Relaxed structures: Sc4Pt2Ag

Films of Sc4Pt2Ag with (10-11) faces were cut to different thicknesses. Each has the bulk's composition, and bare surfaces. Indices refer to the conventional cell of the ordered crystal (R-3m). The in-plane lattice was held at the bulk's, and all atoms relaxed.

The (10-11) surface of Sc4Pt2Ag (R-3m), 3.9 Å film, relaxed in PBEsol (VASP):
7
Lattice="4.6234 0 0 -2.3117 7.5113 0 0 0 16.0029" pbc="T T F"
Sc 0 0.687 6.407
Sc 2.312 3.715 7.151
Pt 0 2.729 7.948
Ag 2.312 0.712 8.001
Pt 2.312 6.205 8.055
Sc 0 5.219 8.852
Sc 0 0.736 9.596

The (10-11) surface of Sc4Pt2Ag (R-3m), 7.9 Å film, relaxed in PBEsol (VASP):
14
Lattice="4.6234 0 0 -2.3117 7.5113 0 0 0 19.9432" pbc="T T F"
Sc 0 0.42 6.474
Sc 2.312 2.993 7.074
Pt 2.312 5.632 7.638
Ag 2.312 0.266 8.157
Pt 0 2.135 8.434
Sc 0 4.792 8.393
Sc 2.312 7.168 9.821
Sc 2.312 2.477 10.122
Pt 2.312 0 11.509
Sc 0 4.854 11.55
Ag 0 1.869 11.786
Pt 2.312 4.014 12.305
Sc 2.312 6.653 12.869
Sc 2.312 1.715 13.469

The (10-11) surface of Sc4Pt2Ag (R-3m), 11.8 Å film, relaxed in PBEsol (VASP):
21
Lattice="4.6234 0 0 -2.3117 7.5113 0 0 0 23.8836" pbc="T T F"
Sc 0 1.222 6.508
Pt 2.312 6.162 7.372
Sc 2.312 3.514 7.463
Ag 2.312 0.724 7.913
Sc 0 5.415 8.483
Pt 0 2.665 8.799
Sc 2.312 7.426 9.563
Sc 2.312 2.216 10.364
Pt 0 6.939 11.034
Sc 0 4.247 11.39
Ag 0 1.423 11.942
Sc 2.312 6.111 12.493
Pt 2.312 3.419 12.849
Sc 2.312 0.63 13.52
Sc 0 2.931 14.32
Pt 0 0.181 15.084
Sc 2.312 4.943 15.4
Ag 2.312 2.122 15.97
Sc 0 6.843 16.421
Pt 0 4.196 16.511
Sc 0 1.624 17.375
